Trigonal Sc5SbSe2Te7 from first principles

This crystal was built from Bi5SbSe2Te7 (P3m1; itself made from Bi2Te3 by substitution) by replacing Bi by Sc.

Our DFT code relaxed the cell in r2SCAN+D3(BJ), with our DFT code's soft PAW datasets, plane waves to 500 eV, Gaussian smearing of 0.1 eV. That geometry also served for the hybrid HSEsol (VASP). A copy was also relaxed with rVV10 (our DFT code).

Computing times, on virtual CPUs of a shared Intel Xeon (Granite Rapids) server
Method | k-points | One run
r2SCAN+D3(BJ) (our DFT code) | 9×9×1 | 3.1 min on 2 CPUs
r2SCAN+D3(BJ) (VASP) | 9×9×1 | not given
rVV10 (our DFT code) | 9×9×1 | 2.4 min on 2 CPUs
r2SCAN+rVV10 (our DFT code) | 9×9×1 | 2 min on 2 CPUs
HSEsol (VASP) | 5×5×1 | not given
One run is the wall time to compute the 15-atom cell from scratch, at fixed geometry with those k-points, plus any analysis of its bands, orbitals and charges, which differs between methods.

Spin-orbit coupling is left out of the properties listed below, though the crystal holds Te.

The crystal is trigonal (P3m1). Its primitive cell in POSCAR format:
Sc5SbSe2Te7
1.0
-2.0363 3.5271 0
-2.0363 -3.5271 0
0 0 30.1414
Se Sb Te Sc
2 1 7 5
Direct
0 0 0.003
0.6667 0.3333 0.1002
0.3333 0.6667 0.2625
0 0 0.7856
0 0 0.2048
0.6667 0.3333 0.3331
0.6667 0.3333 0.5559
0.3333 0.6667 0.4469
0.3333 0.6667 0.6709
0.3333 0.6667 0.8948
0 0 0.6073
0 0 0.3952
0.6667 0.3333 0.9467
0.6667 0.3333 0.7338
0.3333 0.6667 0.0593

Sb has 6 Te at 2.93 to 3.17 Å.

Band gap (eV): r2SCAN+D3(BJ) gives 0.03, HSEsol gives 0.15, rVV10 gives 0.02
Formation energy (eV/atom): r2SCAN+D3(BJ) gives −1.290, rVV10 gives −1.066
Volume per atom (Å³): r2SCAN+D3(BJ) gives 28.86, rVV10 gives 29.71